Relaxed structures: Mo2GaC

The amount of B in strained Mo2GaC was varied, by putting it in place of one C atom in cells of 32 and 16 atoms. In each cell the atoms and the lattice normal to the strained plane relaxed.

Mo2GaC (P63/mmc), under -0.75% of biaxial strain in the (0001) plane (on the ordered crystal's own axes), relaxed in PBEsol (VASP):
{"group": "P6_3/mmc", "cell": {"a": 3.013, "c": 13.18}, "sites": [["C", "2a", 0, 0, 0], ["Ga", "2d", "1/3", "2/3", 0.75], ["Mo", "4f", "1/3", "2/3", 0.0894]]}

B substituting for C in Mo2GaC (P63/mmc), under -0.75% of biaxial strain in the (0001) plane (on the ordered crystal's own axes), 12.5% B, relaxed in PBEsol (VASP):
{"group": "P-3m1", "cell": {"a": 6.025, "c": 13.19}, "sites": [["B", "1a", 0, 0, 0], ["C", "1b", 0, 0, 0.5], ["C", "3e", 0, 0.5, 0], ["C", "3f", 0, 0.5, 0.5], ["Ga", "2d", "1/3", "2/3", 0.2512], ["Ga", "6i", 0.167, 0.3339, 0.7499], ["Mo", "2d", "1/3", "2/3", 0.5892], ["Mo", "2d", "1/3", "2/3", 0.911], ["Mo", "6i", 0.1667, 0.3334, 0.4108], ["Mo", "6i", 0.1694, 0.3389, 0.0911]]}

B substituting for C in Mo2GaC (P63/mmc), under -0.75% of biaxial strain in the (0001) plane (on the ordered crystal's own axes), 25% B, relaxed in PBEsol (VASP):
16
Lattice="-1.5063 2.6089 0 -1.5063 -2.6089 0 0 0 26.407" pbc="T T T"
B 0 0 0
Mo -1.506 -0.87 1.244
Ga -1.506 0.87 3.325
Mo -1.506 -0.87 5.431
C 0 0 6.61
Mo -1.506 0.87 7.788
Ga -1.506 -0.87 9.908
Mo -1.506 0.87 12.027
C 0 0 13.204
Mo -1.506 -0.87 14.38
Ga -1.506 0.87 16.499
Mo -1.506 -0.87 18.619
C 0 0 19.797
Mo -1.506 0.87 20.976
Ga -1.506 -0.87 23.082
Mo -1.506 0.87 25.163
